Relaxed structures: Mg2Cd4S5Se

One point defect at a time was put into Mg2Cd4S5Se: S vacancy (site 3 of 5); Mg interstitial. The perfect cell has 36 atoms. Its lattice was held, and the atoms relaxed.

Mg2Cd4S5Se (Cm), relaxed in r2SCAN:
{"group": "Cm", "cell": {"a": 15.254, "b": 4.152, "c": 9.821, "beta": 105.03}, "sites": [["Cd", "2a", 0.1113, 0.5, 0.7213], ["Cd", "2a", 0.2765, 0, 0.0612], ["Cd", "2a", 0.3911, 0.5, 0.7857], ["Cd", "2a", 0.4471, 0.5, 0.3827], ["Mg", "2a", 0.0583, 0.5, 0.1107], ["Mg", "2a", 0.2155, 0, 0.4382], ["S", "2a", 0.0984, 0, 0.5678], ["S", "2a", 0.1468, 0, 0.1827], ["S", "2a", 0.2625, 0.5, 0.9076], ["S", "2a", 0.4346, 0, 0.2293], ["S", "2a", 0.4892, 0, 0.8561], ["Se", "2a", 0.3145, 0.5, 0.5106]]}

Mg2Cd4S5Se (Cm), relaxed in PBEsol:
{"group": "Cm", "cell": {"a": 15.139, "b": 4.126, "c": 9.757, "beta": 105.03}, "sites": [["Cd", "2a", 0.1112, 0.5, 0.7214], ["Cd", "2a", 0.2767, 0, 0.0607], ["Cd", "2a", 0.3909, 0.5, 0.7862], ["Cd", "2a", 0.4473, 0.5, 0.3827], ["Mg", "2a", 0.0582, 0.5, 0.1099], ["Mg", "2a", 0.2157, 0, 0.4386], ["S", "2a", 0.0979, 0, 0.5688], ["S", "2a", 0.1475, 0, 0.1819], ["S", "2a", 0.2623, 0.5, 0.9076], ["S", "2a", 0.4341, 0, 0.23], ["S", "2a", 0.4884, 0, 0.8544], ["Se", "2a", 0.3157, 0.5, 0.5117]]}

Mg2Cd4S5Se (Cm), relaxed in r2SCAN+rVV10:
{"group": "Cm", "cell": {"a": 15.194, "b": 4.135, "c": 9.781, "beta": 105.06}, "sites": [["Cd", "2a", 0.1111, 0.5, 0.7213], ["Cd", "2a", 0.2766, 0, 0.0613], ["Cd", "2a", 0.391, 0.5, 0.7858], ["Cd", "2a", 0.447, 0.5, 0.3826], ["Mg", "2a", 0.0584, 0.5, 0.1106], ["Mg", "2a", 0.2156, 0, 0.4383], ["S", "2a", 0.0984, 0, 0.5679], ["S", "2a", 0.1469, 0, 0.1827], ["S", "2a", 0.2624, 0.5, 0.9075], ["S", "2a", 0.4348, 0, 0.2292], ["S", "2a", 0.4891, 0, 0.856], ["Se", "2a", 0.3147, 0.5, 0.5106]]}

A neutral S vacancy (site 3 of 5) in Mg2Cd4S5Se (Cm), 36-atom cell, relaxed in r2SCAN:
35
Lattice="-2.5595 0 9.4821 7.6269 -6.2285 0.0099 7.6269 6.2285 0.0099" pbc="T T T"
Cd 11.675 -2.076 0.54
Cd 4.12 0.019 0.487
Cd 11.747 2.057 0.497
Mg 8.219 -4.158 1.014
Mg 8.219 0.006 1.014
Mg 8.342 4.152 1.346
S 9.399 -2.076 1.694
S 1.828 0.038 1.755
S 9.455 2.039 1.765
S 6.065 4.152 2.145
S 6.042 -4.143 2.159
S 6.042 -0.009 2.159
Cd 5.826 -2.076 3.639
Cd 13.456 0.019 3.64
Cd 5.829 2.057 3.63
Mg 9.786 -2.076 4.134
Mg 2.133 0.014 4.25
Mg 9.76 2.062 4.26
Se 3.479 -2.076 4.849
Se 11.123 -0.028 4.885
Se 3.496 2.104 4.875
S 7.672 -2.076 5.387
S -0.024 -0.065 5.45
S 7.603 2.141 5.46
Cd 7.503 -4.153 6.869
Cd 7.503 0 6.869
Cd 6.873 4.152 7.009
Cd 3.871 -2.076 7.477
Cd 11.862 -0.414 7.469
Cd 4.235 2.49 7.459
S 5.233 -4.244 8.085
S 5.233 0.091 8.085
S 1.473 -2.076 8.519
S 9.465 -0.044 8.54
S 1.838 2.12 8.53

A neutral S vacancy (site 3 of 5) in Mg2Cd4S5Se (Cm), 36-atom cell, relaxed in PBEsol:
35
Lattice="-2.5413 0 9.4205 7.5695 -6.1884 0.009 7.5695 6.1884 0.009" pbc="T T T"
Cd 11.597 -2.063 0.536
Cd 4.091 0.022 0.489
Cd 11.66 2.041 0.498
Mg 8.161 -4.132 0.999
Mg 8.161 0.006 0.999
Mg 8.27 4.126 1.218
S 9.343 -2.063 1.677
S 1.823 0.033 1.73
S 9.393 2.03 1.739
S 6.019 4.126 2.129
S 5.99 -4.118 2.155
S 5.99 -0.007 2.155
Cd 5.789 -2.063 3.616
Cd 13.364 0.011 3.613
Cd 5.794 2.052 3.604
Mg 9.72 -2.063 4.112
Mg 2.105 0.008 4.221
Mg 9.675 2.055 4.23
Se 3.466 -2.063 4.826
Se 11.056 -0.024 4.867
Se 3.487 2.087 4.858
S 7.607 -2.063 5.363
S -0.043 -0.073 5.438
S 7.526 2.136 5.447
Cd 7.444 -4.125 6.826
Cd 7.444 -0.001 6.826
Cd 6.813 4.126 6.987
Cd 3.831 -2.063 7.43
Cd 11.769 -0.401 7.429
Cd 4.199 2.463 7.419
S 5.184 -4.213 8.015
S 5.184 0.087 8.015
S 1.457 -2.063 8.472
S 9.394 -0.043 8.484
S 1.824 2.106 8.475

A neutral S vacancy (site 3 of 5) in Mg2Cd4S5Se (Cm), 36-atom cell, relaxed in r2SCAN+rVV10:
35
Lattice="-2.5515 0 9.4425 7.5972 -6.202 0.0082 7.5972 6.202 0.0082" pbc="T T T"
Cd 11.627 -2.067 0.538
Cd 4.105 0.024 0.485
Cd 11.702 2.044 0.493
Mg 8.188 -4.142 1.004
Mg 8.188 0.007 1.004
Mg 8.309 4.135 1.283
S 9.361 -2.067 1.686
S 1.823 0.037 1.743
S 9.42 2.03 1.751
S 6.02 -4.127 2.15
S 6.02 -0.008 2.15
S 6.047 4.135 2.125
Cd 5.801 -2.067 3.623
Cd 13.402 0.014 3.621
Cd 5.805 2.053 3.613
Mg 9.75 -2.067 4.118
Mg 2.119 0.012 4.232
Mg 9.716 2.055 4.24
Se 3.466 -2.067 4.829
Se 11.081 -0.026 4.872
Se 3.484 2.093 4.864
S 7.64 -2.067 5.365
S -0.028 -0.073 5.435
S 7.569 2.141 5.443
Cd 7.47 -4.136 6.84
Cd 7.47 0.001 6.84
Cd 6.839 4.135 6.993
Cd 3.85 -2.067 7.447
Cd 11.822 -0.428 7.446
Cd 4.225 2.495 7.438
S 5.204 -4.23 8.045
S 5.204 0.095 8.045
S 1.459 -2.067 8.483
S 9.432 -0.046 8.497
S 1.835 2.113 8.489

A neutral Mg interstitial in Mg2Cd4S5Se (Cm), 36-atom cell, spin-polarized, relaxed in r2SCAN:
37
Lattice="-2.5595 0 9.4821 7.6269 -6.2285 0.0099 7.6269 6.2285 0.0099" pbc="T T T"
Cd 11.742 -2.076 0.634
Cd 4.12 -0.008 0.619
Cd 11.747 2.085 0.629
Mg 8.297 -4.152 1.089
Mg 8.297 0 1.089
Mg 8.325 4.152 1.135
S 9.45 -2.076 1.77
S 1.833 0.005 1.769
S 9.46 2.071 1.779
S 6.125 4.152 2.14
S 6.11 -4.143 2.211
S 6.11 -0.009 2.211
Cd 5.968 2.047 3.647
Cd 5.897 -2.076 3.671
Cd 13.595 0.029 3.657
Mg 9.782 -2.076 4.186
Mg 2.168 -0.083 4.18
Mg 9.795 2.16 4.19
Se 3.567 -2.076 4.89
Se 11.066 0.093 4.874
Se 3.439 1.983 4.864
S 7.708 -2.076 5.441
Cd 5.213 4.152 5.398
S 0.158 -0.011 5.505
S 7.784 2.087 5.515
Cd 7.574 -4.143 6.898
Cd 7.574 -0.01 6.898
Mg 7.608 4.152 6.914
Cd 4.004 -2.076 7.508
Cd 11.641 0.027 7.546
Cd 4.014 2.049 7.536
S 5.346 -4.141 8.159
S 5.346 -0.011 8.159
S 5.414 4.152 8.227
S 1.712 -2.076 8.625
S 9.379 -0.002 8.678
S 1.752 2.078 8.668

A neutral Mg interstitial in Mg2Cd4S5Se (Cm), 36-atom cell, spin-polarized, relaxed in PBEsol:
37
Lattice="-2.5413 0 9.4205 7.5695 -6.1884 0.009 7.5695 6.1884 0.009" pbc="T T T"
Cd 11.669 -2.063 0.616
Cd 4.093 -0.004 0.609
Cd 11.663 2.067 0.618
Mg 8.241 -4.121 1.068
Mg 8.241 -0.005 1.068
Mg 8.246 4.126 1.152
S 9.403 -2.063 1.748
S 1.831 0.007 1.744
S 9.4 2.055 1.753
S 6.058 -4.105 2.192
S 6.058 -0.02 2.192
S 6.051 4.126 2.172
Cd 13.463 0.057 3.629
Cd 5.894 2.006 3.62
Cd 5.857 -2.063 3.652
Mg 9.734 -2.063 4.16
Mg 2.129 -0.097 4.151
Mg 9.698 2.16 4.16
Se 10.994 0.111 4.849
Se 3.425 1.951 4.84
Se 3.55 -2.063 4.873
S 7.653 -2.063 5.407
Cd 5.175 4.126 5.371
S 0.114 -0.011 5.467
S 7.683 2.073 5.476
Cd 7.525 -4.113 6.849
Cd 7.525 -0.012 6.849
Mg 7.551 4.126 6.892
Cd 3.984 -2.063 7.465
Cd 11.564 0.019 7.488
Cd 3.994 2.043 7.479
S 5.309 -4.117 8.083
S 5.309 -0.009 8.083
S 5.359 4.126 8.187
S 1.72 -2.063 8.582
S 9.317 0 8.614
S 1.747 2.063 8.605

A neutral Mg interstitial in Mg2Cd4S5Se (Cm), 36-atom cell, spin-polarized, relaxed in r2SCAN+rVV10:
37
Lattice="-2.5515 0 9.4425 7.5972 -6.202 0.0082 7.5972 6.202 0.0082" pbc="T T T"
Cd 11.699 -2.067 0.631
Cd 4.107 -0.007 0.617
Cd 11.704 2.075 0.625
Mg 8.269 -4.134 1.079
Mg 8.269 0 1.079
Mg 8.294 4.135 1.133
S 9.416 -2.067 1.759
S 1.828 0.006 1.758
S 9.426 2.061 1.766
S 6.102 4.135 2.135
S 6.09 -4.125 2.197
S 6.09 -0.01 2.197
Cd 13.532 0.034 3.641
Cd 5.934 2.034 3.633
Cd 5.875 -2.067 3.653
Mg 9.749 -2.067 4.167
Mg 2.15 -0.09 4.162
Mg 9.747 2.158 4.17
Se 11.019 0.101 4.85
Se 3.421 1.966 4.842
Se 3.557 -2.067 4.869
S 7.679 -2.067 5.416
Cd 5.188 4.135 5.376
S 0.148 -0.013 5.485
S 7.745 2.08 5.494
Cd 7.543 -4.124 6.868
Cd 7.543 -0.011 6.868
Mg 7.575 4.135 6.889
Cd 3.987 -2.067 7.475
Cd 11.595 0.024 7.506
Cd 3.998 2.044 7.498
S 5.324 -4.124 8.119
S 5.324 -0.01 8.119
S 5.391 4.135 8.194
S 1.707 -2.067 8.59
S 9.343 -0.003 8.638
S 1.746 2.07 8.63
